Orthorhombic FeWO3F2 from first principles

The starting structure is that of CuWO3F2 (P21/m), with Cu replaced by Fe.

Method
VASP relaxed the atoms and the lattice in PBE+U, with PBE PAW potentials (O, F, Fe_pv, W_sv), a 520 eV cutoff, Gaussian smearing of 0.05 eV, U = 5.3 eV on Fe d, U = 6.2 eV on W d and 5×3×2 k-points along the computed cell's own vectors. r2SCAN was run once at that geometry, with no U, from the same starting spins. The spins are collinear and spin–orbit coupling is left out, so no moment has an orbital part. An atom's moment is the part within a sphere round it, so the atoms' moments needn't add up to the cell's. In a test, such moments on V to Ni lay typically 0.2 to 0.4 μB from measured ordered moments. In a test, a search of spin orders like the one below ended with antiparallel spins for three in four known antiferromagnets, and with parallel ones for seven in eight ferromagnets.

Computing times, on virtual CPUs of a shared Intel Xeon server
Method | k-points | Work | Runs | Total CPU time
PBE+U (VASP) | 5×3×2 | 1 cell of 28 atoms, relaxed | 7 | 9.3 h
r2SCAN (VASP) | 5×3×2 | 1 cell of 28 atoms, fixed geometry | 1 | 2.2 h
A total includes any relaxation, mostly from another method's geometry, and further runs for band edges, spin states, other properties or references, whose cells and meshes can differ.

The PBE+U formation energy is against the pure elements, each relaxed by the same method but with no U on Fe or W. It includes the fitted corrections of Wang et al. (2021) that the Materials Project uses: −0.687 eV for each O, −0.462 eV for each F, −2.256 eV for each Fe and −4.438 eV for each W. In a test on known compounds, such values lay typically 0.05 eV per atom from measured enthalpies, and over 0.18 in one case of ten. It doesn't show whether the crystal is stable against other compounds.

Structure
The crystal is orthorhombic (Cmcm). Its 28-atom cell in extended XYZ format, in Å:
28
Lattice="-1.6455 0 5.2458 7.5037 0 -0.3349 0 9.9184 0" pbc="T T T"
O -0.75 6.066 4.263
O 2.856 3.852 0.816
O 2.856 1.107 0.816
O -0.735 2.48 4.591
O 2.841 7.439 0.487
O -0.75 8.811 4.263
O 3.002 6.066 4.095
O 6.608 3.852 0.648
O 6.608 1.107 0.648
O 3.017 2.48 4.424
O 6.593 7.439 0.32
O 3.002 8.811 4.095
F 1.02 8.816 1.795
F 1.086 1.102 3.283
F 1.086 3.857 3.283
F 1.02 6.062 1.795
F 4.772 8.816 1.628
F 4.838 1.102 3.116
F 4.838 3.857 3.116
F 4.772 6.062 1.628
Fe -0.823 4.959 2.623
Fe -0.823 0 2.623
Fe 2.929 4.959 2.455
Fe 2.929 0 2.455
W 1.159 2.48 4.902
W 0.948 7.439 0.177
W 4.91 2.48 4.734
W 4.7 7.439 0.009

Spin moments in μB, in the same order of atoms:
PBE+U: 0.00 0.00 0.00 0.00 0.00 0.00 0.00 0.00 0.00 0.00 0.00 0.00 0.00 0.00 0.00 0.00 0.00 0.00 0.00 0.00 3.76 −3.76 −3.76 3.76 0.00 0.00 0.00 0.00
r2SCAN: 0.01 −0.01 0.01 0.00 0.00 −0.01 −0.01 0.01 −0.01 0.00 0.00 0.01 0.00 0.00 0.00 0.00 0.00 0.00 0.00 0.00 3.66 −3.66 −3.66 3.66 0.00 0.00 0.00 0.00

Results
Property | Method and value
Net spin moment of the 28-atom cell | PBE+U gives 0.00 μB, r2SCAN gives 0.00 μB
Formation energy | PBE+U gives −2.344 eV/atom
Volume | PBE+U gives 13.75 Å³ per atom

In PBE+U the state given has antiparallel spins that cancel, and a gap at the computed k-points. Its spins started with sizes of 5 μB on Fe. The cell was doubled to hold this order. The crystal was first relaxed from a start with parallel spins, and two other patterns of signs were then tried at that geometry. The lower lay 3 meV per atom of Fe below the first state, so it was relaxed in its turn and is the one given. The first had parallel spins, with a net moment of 16.00 μB for this cell. So small a difference leaves the true order open. The relaxation kept the symmetry of the atoms and their starting spins. Any distortions of under 0.02 Å were then averaged out. The crystal started in the space group P21/m and ended in Cmcm. That change may belong to this one state at 0 K, and need not be seen in a sample.